Orthorhombic Hf2MoCoIr2Si3 from first principles

Hf2MoCoIr2Si3 was derived from Ti2MoCo3Si3 (Amm2; itself made from TiCoSi by substitution) by replacing 66.7% of the Co by Ir in an ordered pattern, then replacing Ti by Hf.

How was it computed?
We optimised the atoms and lattice with plane-wave PBEsol in VASP, keeping the symmetry. We then ran r2SCAN (Quantum ESPRESSO) and r2SCAN-L (VASP) on the result. For comparison we relaxed it with the machine-learned potential MACE-MPA-0.

Computing times, on virtual CPUs of a shared Intel Xeon server
Method | k-points | One run
PBEsol (VASP) | 9×7×7 | not given
r2SCAN (Quantum ESPRESSO) | 9×7×7 | 11 min on 16 CPUs
r2SCAN-L (VASP) | 9×7×7 | not given
MACE-MPA-0 | n/a | under 1 s on 1 CPU
One run is the wall time to compute the 9-atom cell from scratch, at fixed geometry with those k-points, plus any analysis of its bands, orbitals and charges, which differs between methods.

r2SCAN-L is an orbital-free form of r2SCAN, which takes the density's Laplacian in place of the kinetic energy density. The density of states is a broadened average over interpolated bands, and can be 20% or more from the value at the Fermi level itself. The spins were started parallel, and another order may lie lower.

Where are the atoms?
Orthorhombic, Amm2 (No. 38), with a = 3.845 Å, b = 10.639 Å, c = 6.376 Å
Si 4d (0, 0.3488, 0.003), 2b (1/2, 0, 0.976)
Hf 4e (1/2, 0.2061, 0.216)
Ir 4d (0, 0.3716, 0.384)
Co 2a (0, 0, 0.239)
Mo 2b (1/2, 0, 0.578)

What is known of its stability?
At 0 K, MACE-MPA-0 finds no imaginary vibration in a supercell of 72 atoms.

What does the calculation predict?
Formation energy (eV/atom): PBEsol gives −0.890, MACE-MPA-0 gives −0.839
Spin moment per atom (μB): PBEsol gives 0.03, r2SCAN gives 0.17, r2SCAN-L gives 0.12
Volume per atom (Å³): PBEsol gives 14.49, MACE-MPA-0 gives 14.76
Bulk modulus (GPa): MACE-MPA-0 gives 220
Density of states at E_F (states/eV per atom): PBEsol gives 0.65, r2SCAN gives 0.30, r2SCAN-L gives 0.44

It has no band gap in PBEsol, and the states at the Fermi level are mainly Mo d and Co d.